Relaxed structures: ZrN

Biaxial strain was applied to ZrN in the (0001) plane. Positive strain is tensile. The atoms and the rest of the lattice relaxed, so that the only stress is the imposed one.

ZrN (P63/mmc), -0.5% biaxial strain in the (0001) plane, relaxed in PBE (VASP):
{"group": "P6_3/mmc", "cell": {"a": 3.178, "c": 5.508}, "sites": [["N", "2a", 0, 0, 0], ["Zr", "2c", "1/3", "2/3", 0.25]]}

ZrN (P63/mmc), -1% biaxial strain in the (0001) plane, relaxed in PBE (VASP):
{"group": "P6_3/mmc", "cell": {"a": 3.162, "c": 5.521}, "sites": [["N", "2a", 0, 0, 0], ["Zr", "2c", "1/3", "2/3", 0.25]]}

ZrN (P63/mmc), -1.5% biaxial strain in the (0001) plane, relaxed in PBE (VASP):
{"group": "P6_3/mmc", "cell": {"a": 3.146, "c": 5.536}, "sites": [["N", "2a", 0, 0, 0], ["Zr", "2c", "1/3", "2/3", 0.25]]}

ZrN (P63/mmc), -1.5% biaxial strain in the (0001) plane, other dimensions held, relaxed in PBE (VASP):
{"group": "P6_3/mmc", "cell": {"a": 3.146, "c": 5.495}, "sites": [["N", "2a", 0, 0, 0], ["Zr", "2c", "1/3", "2/3", 0.25]]}
